TiAgAl (I4mm)

This crystal was modelled from TiCuAl (I4mm; itself made from Al by substitution) by replacing Cu by Ag.

Method
Structure relaxed by PBEsol in a DFT program. Relaxed separately: the machine-learned potential MACE-MPA-0.

Computing times, on virtual CPUs of a shared Intel Xeon (Granite Rapids) server
Method | k-points | One run
PBEsol | 13×13×13 | 33 s on 1 CPU
r2SCAN | 13×13×13 | 67 s on 1 CPU
MACE-MPA-0 | n/a | under 1 s on 1 CPU
One run is the wall time to compute the 3-atom cell from scratch, at fixed geometry with those k-points, plus any analysis of its bands, orbitals and charges, which differs between methods.

The plasma energy is the unscreened one, from the bands' slopes on the Fermi surface, which was sampled on a fine grid of its own, and not on the k-mesh. It is not the plasmon's energy, which is shifted by transitions between bands. Among metals that have been measured, Drude fits to optical data mostly come within 10% of such values for simple and noble metals. They are up to about 40% lower for transition metals and their compounds, and lower still for strongly correlated ones. The mean over directions is a root mean square. The resistivity is only the part that phonons cause in a perfect, ordered crystal, by the Boltzmann equation with harmonic phonons and no thermal expansion. In tests, half of 39 compounds measured 1.2 to 2 times PBEsol's, in part from their defects. A third measured more, carbides often several times as much, and a few somewhat less. The mean over directions is the inverse of the mean conductivity, and is near a polycrystal's value.

Properties
Property | PBEsol | MACE-MPA-0
Formation energy (eV/atom) | −0.241 | −0.196
Volume per atom (Å³) | 15.93 | 16.43
Resistivity from phonons at 300 K (mean over directions), in μΩ cm | 14.8 | n/a
Drude plasma energy (mean over directions), in eV | 3.75 | n/a

It has no band gap in PBEsol, and the states at the Fermi level are mainly Ti d.

Stability
At 0 K, PBEsol finds no imaginary vibration in a supercell of 81 atoms.

Structure
The crystal is tetragonal (I4mm). Its primitive cell in extended XYZ format, in Å:
3
Lattice="0 -2.8834 0 -2.8834 0 0 1.4417 -1.4417 -5.749" pbc="T T T"
Al -1.442 -1.442 -1.904
Ti 0 -2.883 -0.086
Ag 0 -2.883 -3.758